Relaxed structures: Sc8P3I3

In Sc8P3I3, one I atom in 6 (site 1 of 2) was replaced by S or Te. All runs used one cell of 28 atoms, in which the atoms and the lattice relaxed.

Sc8P3I3 (P-1), relaxed in PBE:
{"group": "P-1", "cell": {"a": 3.748, "b": 7.071, "c": 12.96, "alpha": 78.58, "beta": 81.7, "gamma": 90.0}, "sites": [["I", "1a", 0, 0, 0], ["I", "2i", 0.1483, 0.755, 0.703], ["P", "1e", 0.5, 0.5, 0], ["P", "2i", 0.3822, 0.7666, 0.2358], ["Sc", "2i", 0.0647, 0.4005, 0.8706], ["Sc", "2i", 0.181, 0.1679, 0.6378], ["Sc", "2i", 0.2977, 0.4712, 0.4048], ["Sc", "2i", 0.4323, 0.1613, 0.1356]]}

S substituting for I (site 1 of 2) in Sc8P3I3 (P-1), 1 in 6, relaxed in PBE:
28
Lattice="0.001 7.6028 -0.0003 0.7785 -3.8008 -6.7945 -12.5063 -1.9028 0.3499" pbc="T T T"
Sc -0.844 -2.182 -5.828
Sc -0.854 2.178 -5.833
Sc -7.154 -1.885 -5.627
Sc -7.134 1.874 -5.584
P -8.829 -3.802 -5.024
P -8.857 -0.013 -5.026
I -2.724 -0.007 -4.902
I -3.087 3.809 -4.917
Sc -10.529 1.897 -4.151
Sc -10.41 -1.911 -3.849
P 0.387 -1.904 -3.402
Sc -4.648 -1.809 -3.433
Sc -4.608 1.805 -3.436
P 0.388 1.897 -3.402
Sc -7.123 0.087 -3.019
Sc -7.084 3.7 -3.022
Sc -1.321 3.803 -2.606
Sc -1.203 -0.005 -2.303
I -9.007 1.899 -1.553
I -8.645 -1.917 -1.538
P -2.874 1.905 -1.429
P -2.902 5.694 -1.43
Sc -4.597 0.018 -0.871
Sc -4.578 3.777 -0.828
Sc -10.877 -0.286 -0.622
Sc -10.888 4.074 -0.626
S -0.002 -0.004 -0.005
I -0.002 3.798 -0.005

Te substituting for I (site 1 of 2) in Sc8P3I3 (P-1), 1 in 6, relaxed in PBE:
28
Lattice="0.0001 7.5598 -0.0007 0.945 -3.7793 -6.9633 -12.7267 -1.8903 0.6379" pbc="T T T"
Sc -0.87 -1.991 -5.792
Sc -0.872 1.992 -5.794
Sc -7.288 -1.885 -5.429
Sc -7.276 1.884 -5.423
I -2.942 0 -5.033
I -3.068 3.782 -5.036
P -8.957 -3.773 -4.867
P -8.965 -0.008 -4.869
Sc -10.551 1.891 -3.74
Sc -10.507 -1.891 -3.637
P 0.473 -1.89 -3.482
P 0.473 1.89 -3.482
Sc -4.652 -1.86 -3.416
Sc -4.643 1.861 -3.416
Sc -7.138 0.029 -2.91
Sc -7.129 3.75 -2.91
Sc -1.275 3.781 -2.689
Sc -1.231 0 -2.586
P -2.817 1.898 -1.457
P -2.825 5.663 -1.459
I -8.714 -1.892 -1.29
I -8.839 1.891 -1.293
Sc -4.505 0.006 -0.903
Sc -4.493 3.775 -0.897
Sc -10.91 -0.102 -0.532
Sc -10.912 3.881 -0.534
Te 0 0 0
I 0 3.78 0
